Relaxed structures: AlPb11S4Se4Te4

A second Al atom was put on Pb sites at different distances from the first, in Al-doped Pb3SSeTe. All runs used one cell of 24 atoms, in which the atoms and the lattice relaxed.

AlPb11S4Se4Te4 (P3m1), spin-polarized, relaxed in r2SCAN (our DFT code):
{"group": "P3m1", "cell": {"a": 8.812, "c": 10.662}, "sites": [["Al", "1a", 0, 0, 0.2675], ["Pb", "1b", "1/3", "2/3", 0.6533], ["Pb", "1c", "2/3", "1/3", 0.9986], ["Pb", "3d", 0.004, 0.502, 0.3141], ["Pb", "3d", 0.1662, 0.3325, 0.0094], ["Pb", "3d", 0.3332, 0.1666, 0.6811], ["S", "1b", "1/3", "2/3", 0.1631], ["S", "3d", 0.2779, 0.1389, 0.1809], ["Se", "1a", 0, 0, 0.8423], ["Se", "3d", 0.5069, 0.0137, 0.8519], ["Te", "1c", "2/3", "1/3", 0.4951], ["Te", "3d", 0.1618, 0.3236, 0.4893]]}

AlPb11S4Se4Te4 (P3m1), spin-polarized, relaxed in PBEsol (our DFT code) (doubtful):
{"group": "P3m1", "cell": {"a": 8.659, "c": 10.504}, "sites": [["Al", "1a", 0, 0, 0.288], ["Pb", "1b", "1/3", "2/3", 0.6583], ["Pb", "1c", "2/3", "1/3", 0.0002], ["Pb", "3d", 0.0016, 0.5008, 0.3102], ["Pb", "3d", 0.1649, 0.3298, 0.0112], ["Pb", "3d", 0.3334, 0.1667, 0.6806], ["S", "1b", "1/3", "2/3", 0.1606], ["S", "3d", 0.2791, 0.1395, 0.184], ["Se", "1a", 0, 0, 0.8418], ["Se", "3d", 0.5037, 0.0074, 0.849], ["Te", "1c", "2/3", "1/3", 0.494], ["Te", "3d", 0.1573, 0.3145, 0.484]]}

AlPb11S4Se4Te4 (P3m1), spin-polarized, relaxed in PBE (CP2K):
{"group": "P3m1", "cell": {"a": 8.886, "c": 10.791}, "sites": [["Al", "1a", 0, 0, 0.2678], ["Pb", "1b", "1/3", "2/3", 0.653], ["Pb", "1c", "2/3", "1/3", 0.9956], ["Pb", "3d", 0.0042, 0.5021, 0.3164], ["Pb", "3d", 0.1668, 0.3336, 0.0096], ["Pb", "3d", 0.3326, 0.1663, 0.6816], ["S", "1b", "1/3", "2/3", 0.1615], ["S", "3d", 0.2773, 0.1386, 0.183], ["Se", "1a", 0, 0, 0.841], ["Se", "3d", 0.5048, 0.0096, 0.8499], ["Te", "1c", "2/3", "1/3", 0.4945], ["Te", "3d", 0.1595, 0.319, 0.4884]]}

AlPb5S2Se2Te2 (Cm), close pair, relaxed in r2SCAN (our DFT code):
{"group": "Cm", "cell": {"a": 15.519, "b": 8.751, "c": 10.609, "beta": 90.83}, "sites": [["Al", "2a", 0.3086, 0.5, 0.2836], ["Al", "2a", 0.4532, 0.5, 0.0669], ["Pb", "2a", 0.0218, 0.5, 0.9781], ["Pb", "2a", 0.1703, 0.5, 0.6697], ["Pb", "2a", 0.1721, 0, 0.6607], ["Pb", "2a", 0.3357, 0, 0.2929], ["Pb", "4b", 0.0838, 0.2515, 0.3154], ["Pb", "4b", 0.2486, 0.2067, 0.0314], ["Pb", "4b", 0.4263, 0.259, 0.6932], ["S", "2a", 0.0949, 0, 0.1089], ["S", "2a", 0.1838, 0.5, 0.169], ["S", "4b", 0.396, 0.3111, 0.1893], ["Se", "2a", 0.3511, 0, 0.8556], ["Se", "2a", 0.3706, 0.5, 0.8735], ["Se", "4b", 0.0939, 0.261, 0.8272], ["Te", "2a", 0.0086, 0.5, 0.5022], ["Te", "2a", 0.0099, 0, 0.4997], ["Te", "4b", 0.2611, 0.2601, 0.4631]]}

AlPb5S2Se2Te2 (Cm), close pair, relaxed in PBEsol (our DFT code):
{"group": "Cm", "cell": {"a": 15.016, "b": 8.702, "c": 10.291, "beta": 90.29}, "sites": [["Al", "2a", 0.3245, 0.5, 0.3011], ["Al", "2a", 0.4633, 0.5, 0.06], ["Pb", "2a", 0.0081, 0.5, 0.0026], ["Pb", "2a", 0.1653, 0.5, 0.6746], ["Pb", "2a", 0.1671, 0, 0.6716], ["Pb", "2a", 0.3311, 0, 0.2987], ["Pb", "4b", 0.0862, 0.243, 0.3036], ["Pb", "4b", 0.2486, 0.2429, 0.0145], ["Pb", "4b", 0.4214, 0.2496, 0.6835], ["S", "2a", 0.1123, 0, 0.1053], ["S", "2a", 0.1924, 0.5, 0.1766], ["S", "4b", 0.4073, 0.3052, 0.1865], ["Se", "2a", 0.3429, 0, 0.8535], ["Se", "2a", 0.3608, 0.5, 0.8734], ["Se", "4b", 0.0898, 0.261, 0.839], ["Te", "2a", 0.0015, 0.5, 0.4875], ["Te", "2a", 0.4993, 0.5, 0.4911], ["Te", "4b", 0.2625, 0.2605, 0.4748]]}

AlPb5S2Se2Te2 (Cm), close pair, relaxed in PBE (CP2K):
{"group": "Cm", "cell": {"a": 15.536, "b": 8.871, "c": 10.611, "beta": 90.2}, "sites": [["Al", "2a", 0.3156, 0.5, 0.2924], ["Al", "2a", 0.4571, 0.5, 0.0683], ["Pb", "2a", 0.0127, 0.5, 0.9905], ["Pb", "2a", 0.1619, 0.5, 0.6655], ["Pb", "2a", 0.172, 0, 0.6691], ["Pb", "2a", 0.3267, 0, 0.2981], ["Pb", "4b", 0.0858, 0.2403, 0.307], ["Pb", "4b", 0.2493, 0.2399, 0.0136], ["Pb", "4b", 0.4242, 0.2508, 0.6843], ["S", "2a", 0.1012, 0, 0.1051], ["S", "2a", 0.1896, 0.5, 0.1745], ["S", "4b", 0.4025, 0.3104, 0.1932], ["Se", "2a", 0.3482, 0, 0.8568], ["Se", "2a", 0.364, 0.5, 0.88], ["Se", "4b", 0.0946, 0.2629, 0.8333], ["Te", "2a", 0.0105, 0, 0.5022], ["Te", "2a", 0.4991, 0, 0.4896], ["Te", "4b", 0.2643, 0.2637, 0.4725]]}

AlPb5S2Se2Te2 (Cm), far pair, relaxed in r2SCAN (our DFT code):
{"group": "Cm", "cell": {"a": 15.127, "b": 8.843, "c": 10.611, "beta": 90.75}, "sites": [["Al", "2a", 0.1372, 0.5, 0.7534], ["Al", "2a", 0.3384, 0.5, 0.2943], ["Pb", "2a", 0.0003, 0, 0.005], ["Pb", "2a", 0.1727, 0, 0.6523], ["Pb", "2a", 0.332, 0, 0.3253], ["Pb", "2a", 0.4912, 0, 0.0078], ["Pb", "4b", 0.0877, 0.254, 0.3182], ["Pb", "4b", 0.2503, 0.2536, 0.983], ["Pb", "4b", 0.4166, 0.2511, 0.6824], ["S", "2a", 0.2843, 0.5, 0.8002], ["S", "2a", 0.3405, 0, 0.8429], ["S", "4b", 0.0849, 0.287, 0.8455], ["Se", "2a", 0.1661, 0, 0.1566], ["Se", "2a", 0.1863, 0.5, 0.1724], ["Se", "4b", 0.4141, 0.2822, 0.1588], ["Te", "2a", 0.0306, 0.5, 0.5422], ["Te", "2a", 0.4943, 0.5, 0.493], ["Te", "4b", 0.2596, 0.2531, 0.4893]]}

AlPb5S2Se2Te2 (Cm), far pair, relaxed in PBEsol (our DFT code):
{"group": "Cm", "cell": {"a": 14.934, "b": 8.655, "c": 10.407, "beta": 90.57}, "sites": [["Al", "2a", 0.1638, 0.5, 0.6962], ["Al", "2a", 0.358, 0.5, 0.2605], ["Pb", "2a", 0.0042, 0, 0.9937], ["Pb", "2a", 0.167, 0, 0.6691], ["Pb", "2a", 0.3291, 0, 0.3402], ["Pb", "2a", 0.4997, 0, 0.9979], ["Pb", "4b", 0.085, 0.2534, 0.3116], ["Pb", "4b", 0.2488, 0.2527, 0.0145], ["Pb", "4b", 0.4138, 0.2524, 0.6806], ["S", "2a", 0.1623, 0, 0.1592], ["S", "2a", 0.2097, 0.5, 0.2011], ["S", "4b", 0.4113, 0.2805, 0.1638], ["Se", "2a", 0.3152, 0.5, 0.8283], ["Se", "2a", 0.3325, 0, 0.8475], ["Se", "4b", 0.0863, 0.277, 0.8379], ["Te", "2a", 0.009, 0.5, 0.5075], ["Te", "2a", 0.4752, 0.5, 0.4666], ["Te", "4b", 0.242, 0.2647, 0.5078]]}

AlPb5S2Se2Te2 (Cm), far pair, relaxed in PBE (CP2K):
{"group": "Cm", "cell": {"a": 15.267, "b": 8.894, "c": 10.756, "beta": 90.81}, "sites": [["Al", "2a", 0.1637, 0.5, 0.7012], ["Al", "2a", 0.3608, 0.5, 0.2491], ["Pb", "2a", 0.0002, 0.5, 0.9922], ["Pb", "2a", 0.0065, 0, 0.9927], ["Pb", "2a", 0.1683, 0, 0.6706], ["Pb", "2a", 0.3277, 0, 0.3454], ["Pb", "4b", 0.0834, 0.2484, 0.3183], ["Pb", "4b", 0.2497, 0.253, 0.0157], ["Pb", "4b", 0.4133, 0.2521, 0.6813], ["S", "2a", 0.1615, 0, 0.1587], ["S", "2a", 0.2142, 0.5, 0.1994], ["S", "4b", 0.4131, 0.2846, 0.1607], ["Se", "2a", 0.3175, 0.5, 0.8297], ["Se", "2a", 0.3333, 0, 0.8434], ["Se", "4b", 0.0851, 0.277, 0.841], ["Te", "2a", 0.0055, 0.5, 0.5054], ["Te", "2a", 0.4689, 0.5, 0.4592], ["Te", "4b", 0.2413, 0.2552, 0.5095]]}

Pb3SSeTe (P3m1), relaxed in PBE (CP2K):
{"group": "P3m1", "cell": {"a": 8.895, "c": 10.888}, "sites": [["Pb", "1a", 0, 0, 0.3098], ["Pb", "1b", "1/3", "2/3", 0.6788], ["Pb", "1c", "2/3", "1/3", 0.0061], ["Pb", "3d", 0.1667, 0.3334, 0.0063], ["Pb", "3d", 0.3333, 0.1667, 0.6791], ["Pb", "3d", 0.5, 0, 0.3101], ["S", "1b", "1/3", "2/3", 0.1624], ["S", "3d", 0.3333, 0.1666, 0.1624], ["Se", "1a", 0, 0, 0.8451], ["Se", "3d", 0.5, 0, 0.8451], ["Te", "1c", "2/3", "1/3", 0.4973], ["Te", "3d", 0.1666, 0.3332, 0.4973]]}
